Relaxed structures: MoP

Films of MoP with (11-20) faces were cut to different thicknesses. Each has the bulk's composition, and bare surfaces. The in-plane lattice was held at the bulk's, and all atoms relaxed.

The (11-20) surface of MoP (P-6m2), 4.9 Å film, relaxed in PBE (GPAW):
6
Lattice="3.1943 0 0 0 5.6188 0 0 0 16.2423" pbc="T T F"
P 1.597 0.853 6.256
Mo 0 2.671 6.936
Mo 0 0.151 8.121
P 1.597 4.038 8.121
Mo 0 2.671 9.307
P 1.597 0.853 9.986

The (11-20) surface of MoP (P-6m2), 6.5 Å film, relaxed in PBE (GPAW):
8
Lattice="3.1943 0 0 0 5.6188 0 0 0 17.8635" pbc="T T F"
P 1.597 0.893 6.371
Mo 0 2.688 6.78
Mo 0 0.081 8.124
P 1.597 3.83 8.125
P 1.597 1.02 9.738
Mo 0 2.89 9.74
Mo 0 5.498 11.083
P 1.597 3.702 11.493

The (11-20) surface of MoP (P-6m2), 8.1 Å film, relaxed in PBE (GPAW):
10
Lattice="3.1943 0 0 0 5.6188 0 0 0 19.4847" pbc="T T F"
P 1.597 0.872 6.366
Mo 0 2.669 6.744
Mo 0 0.068 8.149
P 1.597 3.812 8.105
P 1.597 1.008 9.742
Mo 0 2.88 9.742
Mo 0 0.068 11.336
P 1.597 3.812 11.38
Mo 0 2.669 12.741
P 1.597 0.872 13.119

The (11-20) surface of MoP (P-6m2), 9.7 Å film, relaxed in PBE (GPAW):
12
Lattice="3.1943 0 0 0 5.6188 0 0 0 21.1059" pbc="T T F"
P 1.597 0.872 6.35
Mo 0 2.678 6.753
Mo 0 0.064 8.107
P 1.597 3.803 8.111
P 1.597 0.971 9.728
Mo 0 2.85 9.746
Mo 0 0.041 11.36
P 1.597 3.78 11.378
P 1.597 0.993 12.995
Mo 0 2.874 12.999
Mo 0 5.487 14.353
P 1.597 3.681 14.755
